TaMo3SeTe7 (P3m1)

This crystal was modelled from WMo3SeTe7 (P3m1; itself made from MoTe2 by substitution) by replacing W by Ta.

The geometry is from rev-vdW-DF2 (VASP, 450 eV cutoff) under symmetry constraints.

Computing times, on virtual CPUs of a shared server
Method | k-points | One run
rev-vdW-DF2 (VASP) | 11×11×1 | not given
MS2 (GPAW) | 11×11×1 | 5.1 min on 6 CPUs
One run is the wall time to compute the 12-atom cell from scratch, at fixed geometry with those k-points, plus any analysis of its bands, orbitals and charges, which differs between methods.

The density of states is a broadened average over interpolated bands, and can be 20% or more from the value at the Fermi level itself. The orbitals' densities at the program's own Fermi level add up to more than the rev-vdW-DF2 density of states. Two such values in three are over 10% too low, and some by half.

The crystal is trigonal, P3m1 (No. 156), with a = 3.541 Å, c = 27.665 Å. Its sites are Se 1b (1/3, 2/3, 0.6893); Mo 1a (0, 0, 0.1237), 1a (0, 0, 0.6323), 1b (1/3, 2/3, 0.8700); Te 1a (0, 0, 0.3089), 1b (1/3, 2/3, 0.0581), 1b (1/3, 2/3, 0.1892), 1a (0, 0, 0.4452), 1a (0, 0, 0.8046), 1b (1/3, 2/3, 0.5661), 1a (0, 0, 0.9356); Ta 1b (1/3, 2/3, 0.3770).

Property | rev-vdW-DF2
Formation energy (eV/atom) | −0.302
Volume per atom (Å³) | 25.04
Density of states within 0.4 eV of E_F (states/eV per atom) | 0.29

It has no band gap in rev-vdW-DF2, and the states at the Fermi level are mainly Ta d and Te p.